Computed properties of Ti7In (Fm-3m)

This crystal was derived from Zr7In (Fm-3m) by replacing Zr by Ti.

Method
We optimised the atoms and lattice with plane-wave r2SCAN in our DFT code, keeping the symmetry. We then ran the hybrid HSE06 (our DFT code) on the result. For comparison we relaxed it with PBEsol (our DFT code) and the machine-learned potential PET-MAD-S 1.6.

Computing times, on virtual CPUs of a shared AMD EPYC server
Method | k-points | One run
r2SCAN (our DFT code) | 7×7×7 | 22 s on 1 CPU
r2SCAN (VASP) | 7×7×7 | not given
PBEsol (our DFT code) | 7×7×7 | 12 s on 1 CPU
MS-B86bl (VASP) | 7×7×7 | not given
HSE06 (our DFT code) | 6×6×6 | 37 s on 4 CPUs
PET-MAD-S 1.6 | n/a | under 1 s on 1 CPU
One run is the wall time to compute the 8-atom cell from scratch, at fixed geometry with those k-points, plus any analysis of its bands, orbitals and charges, which differs between methods.

HSE06 tends to make a metal's bands too wide and its moments too large, so a GGA is often nearer to measurement. The density of states is a broadened average over interpolated bands, and can be 20% or more from the value at the Fermi level itself. A review of the runs doubts the density of states, as the average over energy may be far from the value at the Fermi level itself, and can even change the other way.

Structure
The crystal is cubic, Fm-3m (No. 225), with a = 8.275 Å. Its sites are Ti 4a (0, 0, 0), 24d (0, 1/4, 1/4); In 4b (0, 0, 1/2).

Stability
At 0 K, PBEsol finds it unstable, with imaginary vibration at the zone centre (down to 65i cm⁻¹).

Properties
Property | Method and value
Formation energy (eV/atom) | r2SCAN gives −0.023, PBEsol gives −0.025, PET-MAD-S 1.6 gives −0.057
Volume per atom (Å³) | r2SCAN gives 17.71, PBEsol gives 17.11, PET-MAD-S 1.6 gives 17.62
Bulk modulus (GPa) | PBEsol gives 117, PET-MAD-S 1.6 gives 101
Density of states at E_F (states/eV per atom) | r2SCAN gives 1.35, HSE06 gives 0.88, PBEsol gives 1.45
Shear modulus (GPa) | PBEsol gives 47, PET-MAD-S 1.6 gives 50
Debye temperature from elasticity (K) | PBEsol gives 380, PET-MAD-S 1.6 gives 394
Highest phonon at Γ (cm⁻¹) | PBEsol gives 234, PET-MAD-S 1.6 gives 235

It has no band gap in r2SCAN, and the states at the Fermi level are mainly Ti d. It has none in HSE06 either.